Trigonal Ba2AgN from first principles

Ba2AgN was built from Ba2AgP (R3m) by replacing P by N.

Method
The geometry is from r2SCAN (VASP, 520 eV cutoff) under symmetry constraints. Single-point runs followed with the hybrid HSE06 (VASP). Values from PBEsol (Quantum ESPRESSO) follow a separate relaxation.

Computing times, on virtual CPUs of a shared Intel Xeon server
Method | k-points | One run
r2SCAN (VASP) | 7×7×7 | not given
PBEsol (Quantum ESPRESSO) | 7×7×7 | 1.9 min on 2 CPUs
TPSS (VASP) | 7×7×7 | not given
SOGGA11-X (VASP) | 4×4×4 | not given
HSE06 (VASP) | 4×4×4 | not given
One run is the wall time to compute the 4-atom cell from scratch, at fixed geometry with those k-points, plus any analysis of its bands, orbitals and charges, which differs between methods.

A machine-learned potential finds that this structure, once disturbed, distorts and gains at least 30 meV per atom.

Structure
The crystal is trigonal (R3m). Its primitive cell in JSON:
{"lattice_angstrom": [[4.0349, 0.0, 0.0], [-2.0174, -3.4943, 0.0], [0.0, 2.3295, -8.2107]], "species": ["N", "Ag", "Ba", "Ba"], "fractional": [[0.5985, 0.197, 0.7955], [0.432, 0.864, 0.296], [0.9921, 0.9842, 0.9763], [0.2043, 0.4086, 0.6128]]}

Properties
Property | Method and value
Band gap (eV) | r2SCAN gives 0.71, HSE06 gives 0.80, PBEsol gives 0.39
Formation energy (eV/atom) | r2SCAN gives −0.447, PBEsol gives −0.344
Volume per atom (Å³) | r2SCAN gives 28.94, PBEsol gives 27.79
Bulk modulus (GPa) | PBEsol gives 34

In r2SCAN the gap is indirect; the valence edge is mainly Ag s and N p; the conduction edge is mainly Ag p and Ba s. SOGGA11-X typically makes a semiconductor's gap 1.6 eV too wide. The hybrid SOGGA11-X in the program VASP disagrees on the band gap, giving 2.20 eV. AK13 in the program VASP disagrees on the band gap, giving 1.18 eV.

Stability
At 0 K, PBEsol finds no imaginary vibration at the zone centre, though the machine-learned potential PET-OMat-S finds a vibration that is very soft or unstable.